Relaxed structures: PtPdS4

One point defect at a time was put into a sheet of PtPdS4: Pt vacancy; Pd vacancy. The perfect cell has 36 atoms. Its lattice was held, and the atoms relaxed.

A sheet of PtPdS4, relaxed in PBEsol (VASP):
36
Lattice="0 -12.1826 0 10.5596 6.0913 0 0 0 15.4504" pbc="T T F"
S 0 -10.15 6.502
S 3.52 -10.15 6.502
S 1.76 -7.107 6.503
S 5.28 -7.107 6.503
S 0 -4.059 6.502
S 3.52 -4.059 6.502
S 7.04 -4.059 6.502
S 1.76 -1.016 6.503
S 5.28 -1.016 6.503
S 8.8 -1.016 6.503
S 7.04 2.033 6.502
S 8.8 5.075 6.503
Pt 1.76 -9.137 7.725
Pd 0 -6.091 7.725
Pd 3.52 -6.091 7.725
Pd 7.04 -6.091 7.725
Pt 1.76 -3.046 7.725
Pt 5.28 -3.046 7.725
Pt 8.8 -3.046 7.725
Pd 0 0 7.725
Pd 3.52 0 7.725
Pd 7.04 0 7.725
Pt 5.28 3.046 7.725
Pt 8.8 3.046 7.725
S 0 -8.124 8.949
S 3.52 -8.124 8.949
S 1.76 -5.075 8.947
S 5.28 -5.075 8.947
S 8.8 -5.075 8.947
S 0 -2.033 8.949
S 3.52 -2.033 8.949
S 7.04 -2.033 8.949
S 1.76 1.016 8.947
S 5.28 1.016 8.947
S 8.8 1.016 8.947
S 7.04 4.059 8.949

A neutral Pt vacancy in a sheet of PtPdS4, 36-atom cell, relaxed in PBEsol (VASP):
35
Lattice="0 -12.1826 0 10.5596 6.0913 0 0 0 15.4504" pbc="T T F"
S 1.76 -1.177 6.266
S 0.156 -10.13 6.425
S 3.364 -10.13 6.425
S 5.433 -1.12 6.379
S 8.646 4.971 6.379
S 7.158 -4.046 6.535
S 6.922 2.045 6.535
S 5.151 -7.033 6.626
S 3.547 -4.118 6.604
S 8.928 -0.941 6.626
S 10.532 1.974 6.604
S 1.76 -7.578 7.538
Pd 0 -0.065 7.455
Pd 3.52 -0.065 7.455
Pt 5.109 -9.137 7.725
Pd 7.04 -6.091 7.725
Pt 1.76 -3.046 7.725
Pt 5.356 -3.046 7.725
Pt 8.971 -3.046 7.725
Pd 7.04 0 7.725
Pt 8.724 3.046 7.725
S 1.76 -10.695 7.912
Pd 0 -6.027 7.996
Pd 3.52 -6.027 7.996
S 8.928 -5.15 8.825
S 3.547 -1.974 8.847
S 5.151 0.941 8.825
S 10.532 4.118 8.847
S 6.922 -8.136 8.915
S 7.158 -2.045 8.915
S 0.156 -8.144 9.025
S 3.364 -8.144 9.025
S 5.433 -4.971 9.072
S 8.646 1.12 9.072
S 1.76 -4.915 9.184

A neutral Pd vacancy in a sheet of PtPdS4, 36-atom cell, relaxed in PBEsol (VASP):
35
Lattice="0 -12.1826 0 10.5596 6.0913 0 0 0 15.4504" pbc="T T F"
S 0 -9.815 5.986
S 6.929 -4.116 6.398
S 3.63 1.976 6.398
S 1.734 -7.124 6.467
S 5.18 -7.12 6.488
S 5.379 -1.029 6.488
S 8.826 -1.033 6.467
S 3.414 -3.943 6.578
S 7.146 2.148 6.578
S 0 -3.911 6.712
S 8.999 -6.803 6.955
S 1.561 -0.711 6.955
Pt 1.731 -9.258 7.478
Pt 8.828 -3.167 7.478
Pd 0 -6.091 7.725
Pd 3.432 -6.091 7.725
Pd 6.882 -6.091 7.725
Pt 5.28 -3.046 7.725
Pd 3.677 0 7.725
Pd 7.128 0 7.725
Pt 5.28 3.046 7.725
Pt 1.731 -2.925 7.973
Pt 8.828 3.167 7.973
S 8.999 -5.38 8.496
S 1.561 0.711 8.496
S 0 -8.271 8.739
S 3.414 -8.24 8.872
S 7.146 -2.148 8.872
S 1.734 -5.059 8.984
S 5.18 -5.062 8.963
S 5.379 1.029 8.963
S 8.826 1.033 8.984
S 6.929 -8.067 9.053
S 3.63 -1.976 9.053
S 0 -2.368 9.464
